Relaxed structures: LuAgSn

The amount of Au in LuAgSn was varied, by putting it in place of one Ag atom in cells of 27 and 18 atoms. In each cell the atoms and the lattice relaxed.

LuAgSn (P-62m), relaxed in r2SCAN:
{"group": "P-62m", "cell": {"a": 7.267, "c": 4.43}, "sites": [["Ag", "3g", 0, 0.7538, 0.5], ["Lu", "3f", 0, 0.4314, 0], ["Sn", "1a", 0, 0, 0], ["Sn", "2d", "1/3", "2/3", 0.5]]}

LuAgSn (P-62m), relaxed in PBEsol:
{"group": "P-62m", "cell": {"a": 7.175, "c": 4.404}, "sites": [["Ag", "3f", 0, 0.755, 0], ["Lu", "3g", 0, 0.4331, 0.5], ["Sn", "1b", 0, 0, 0.5], ["Sn", "2c", "1/3", "2/3", 0]]}

LuAgSn (P-62m), relaxed in HSE06:
{"group": "P-62m", "cell": {"a": 7.3, "c": 4.454}, "sites": [["Ag", "3g", 0, 0.7544, 0.5], ["Lu", "3f", 0, 0.4316, 0], ["Sn", "1a", 0, 0, 0], ["Sn", "2d", "1/3", "2/3", 0.5]]}

LuAgSn (P-62m), relaxed in HSE12:
{"group": "P-62m", "cell": {"a": 7.3, "c": 4.452}, "sites": [["Ag", "3g", 0, 0.7546, 0.5], ["Lu", "3f", 0, 0.4314, 0], ["Sn", "1a", 0, 0, 0], ["Sn", "2d", "1/3", "2/3", 0.5]]}

Au substituting for Ag in LuAgSn (P-62m), 11.1% Au, relaxed in r2SCAN:
27
Lattice="3.6378 -6.3136 4.4047 3.6378 6.3136 4.4047 -7.2762 0 4.4053" pbc="T T T"
Ag 0.888 -1.556 2.209
Ag -1.783 0 2.205
Ag 0.888 1.556 2.209
Lu 2.079 -3.606 4.424
Lu -1.556 -2.703 4.422
Sn -7.264 0 4.401
Lu -4.128 0 4.426
Sn 0 0 4.435
Lu 3.151 0 4.399
Lu -1.556 2.703 4.422
Lu 2.079 3.606 4.424
Sn 0.007 -4.221 6.613
Sn -3.666 -2.14 6.609
Sn 3.656 -2.106 6.612
Ag 0.916 -1.578 6.61
Au -1.909 0 6.589
Ag 0.916 1.578 6.61
Sn -3.666 2.14 6.609
Sn 3.656 2.106 6.612
Sn 0.007 4.221 6.613
Lu -1.566 -2.709 8.785
Sn -0.021 0 8.771
Lu 3.123 0 8.803
Lu -1.566 2.709 8.785
Ag 0.908 -1.544 10.992
Ag -1.784 0 11.008
Ag 0.908 1.544 10.992

Au substituting for Ag in LuAgSn (P-62m), 11.1% Au, relaxed in PBEsol:
27
Lattice="3.5916 -6.2321 4.3816 3.5916 6.2321 4.3816 -7.184 0 4.3822" pbc="T T T"
Ag 0.873 -1.531 2.19
Ag -1.754 0 2.196
Ag 0.873 1.531 2.19
Lu 2.043 -3.544 4.398
Lu -1.543 -2.682 4.398
Lu -4.066 0 4.401
Sn 0.009 0 4.4
Lu 3.124 0 4.374
Lu -1.543 2.682 4.398
Lu 2.043 3.544 4.398
Sn 0.007 -4.164 6.58
Sn -3.618 -2.11 6.573
Sn 3.604 -2.077 6.578
Ag 0.892 -1.545 6.575
Au -1.852 0 6.553
Ag 0.892 1.545 6.575
Sn -3.618 2.11 6.573
Sn 3.604 2.077 6.578
Sn 0.007 4.164 6.58
Lu -1.553 -2.684 8.743
Sn -0.012 0 8.736
Lu -1.553 2.684 8.743
Lu 3.101 0 8.761
Ag 0.892 -1.519 10.941
Ag -1.755 0 10.948
Ag 0.892 1.519 10.941
Sn 0.005 0 13.141

Au substituting for Ag in LuAgSn (P-62m), 11.1% Au, relaxed in HSE06:
27
Lattice="3.6513 -6.3405 4.43 3.6513 6.3405 4.43 -7.3031 0 4.4304" pbc="T T T"
Ag 0.891 -1.558 2.22
Ag -1.786 0 2.219
Ag 0.891 1.558 2.22
Lu 2.086 -3.617 4.445
Lu -1.564 -2.718 4.445
Sn -7.295 0 4.427
Lu -4.141 0 4.448
Lu 3.163 0 4.424
Lu -1.564 2.718 4.445
Lu 2.086 3.617 4.445
Sn -0.004 0 4.458
Sn 0.007 -4.238 6.648
Sn -3.673 -2.14 6.646
Sn 3.667 -2.115 6.648
Ag 0.909 -1.576 6.648
Au -1.898 0 6.634
Ag 0.909 1.576 6.648
Sn -3.673 2.14 6.646
Sn 3.667 2.115 6.648
Sn 0.007 4.238 6.648
Lu -1.571 -2.722 8.837
Sn -0.019 0 8.827
Lu -1.571 2.722 8.837
Lu 3.14 0 8.853
Ag 0.905 -1.551 11.061
Ag -1.786 0 11.071
Ag 0.905 1.551 11.061

Au substituting for Ag in LuAgSn (P-62m), 11.1% Au, relaxed in HSE12:
27
Lattice="3.6509 -6.3399 4.4279 3.6509 6.3399 4.4279 -7.3022 0 4.4282" pbc="T T T"
Ag 0.891 -1.557 2.22
Ag -1.785 0 2.219
Ag 0.891 1.557 2.22
Lu 2.086 -3.617 4.442
Lu -1.563 -2.716 4.443
Sn -7.295 0 4.426
Lu -4.142 0 4.445
Lu 3.16 0 4.422
Lu -1.563 2.716 4.443
Lu 2.086 3.617 4.442
Sn -0.005 0 4.456
Sn 0.007 -4.237 6.645
Sn -3.672 -2.138 6.642
Sn 3.667 -2.115 6.645
Ag 0.908 -1.575 6.645
Au -1.895 0 6.632
Ag 0.908 1.575 6.645
Sn -3.672 2.138 6.642
Sn 3.667 2.115 6.645
Sn 0.007 4.237 6.645
Lu -1.57 -2.72 8.833
Sn -0.018 0 8.824
Lu 3.14 0 8.848
Lu -1.57 2.72 8.833
Ag 0.904 -1.55 11.057
Ag -1.784 0 11.066
Ag 0.904 1.55 11.057

Au substituting for Ag in LuAgSn (P-62m), 16.7% Au, relaxed in r2SCAN:
{"group": "Amm2", "cell": {"a": 8.821, "b": 12.622, "c": 7.261}, "sites": [["Ag", "2a", 0, 0, 0.7546], ["Ag", "4d", 0, 0.1241, 0.1213], ["Ag", "4e", 0.5, 0.1223, 0.1271], ["Au", "2b", 0.5, 0, 0.7411], ["Lu", "4c", 0.2527, 0, 0.4334], ["Lu", "8f", 0.2494, 0.2144, 0.7856], ["Sn", "4c", 0.2516, 0, 0.9993], ["Sn", "4d", 0, 0.1656, 0.4994], ["Sn", "4e", 0.5, 0.1697, 0.5004]]}

Au substituting for Ag in LuAgSn (P-62m), 16.7% Au, relaxed in PBEsol:
{"group": "Amm2", "cell": {"a": 8.776, "b": 12.46, "c": 7.171}, "sites": [["Ag", "2a", 0, 0, 0.7557], ["Ag", "4d", 0, 0.1235, 0.1212], ["Ag", "4e", 0.5, 0.1218, 0.1249], ["Au", "2b", 0.5, 0, 0.7451], ["Lu", "4c", 0.2523, 0, 0.4351], ["Lu", "8f", 0.2496, 0.2155, 0.7845], ["Sn", "4c", 0.2508, 0, 0.0001], ["Sn", "4d", 0, 0.1657, 0.4995], ["Sn", "4e", 0.5, 0.1693, 0.4997]]}

Au substituting for Ag in LuAgSn (P-62m), 16.7% Au, relaxed in HSE06:
{"group": "Amm2", "cell": {"a": 8.877, "b": 12.673, "c": 7.284}, "sites": [["Ag", "2a", 0, 0, 0.7556], ["Ag", "4d", 0, 0.1235, 0.1212], ["Ag", "4e", 0.5, 0.1223, 0.1251], ["Au", "2b", 0.5, 0, 0.7434], ["Lu", "4c", 0.2521, 0, 0.434], ["Lu", "8f", 0.2498, 0.2148, 0.7854], ["Sn", "4c", 0.2517, 0, 0.9991], ["Sn", "4d", 0, 0.1658, 0.4997], ["Sn", "4e", 0.5, 0.1687, 0.5004]]}

Au substituting for Ag in LuAgSn (P-62m), 16.7% Au, relaxed in HSE12:
{"group": "Amm2", "cell": {"a": 8.873, "b": 12.671, "c": 7.283}, "sites": [["Ag", "2a", 0, 0, 0.7557], ["Ag", "4d", 0, 0.1234, 0.1212], ["Ag", "4e", 0.5, 0.1223, 0.1249], ["Au", "2b", 0.5, 0, 0.7437], ["Lu", "4c", 0.252, 0, 0.4339], ["Lu", "8f", 0.2499, 0.2148, 0.7855], ["Sn", "4c", 0.2517, 0, 0.9991], ["Sn", "4d", 0, 0.1658, 0.4998], ["Sn", "4e", 0.5, 0.1686, 0.5005]]}
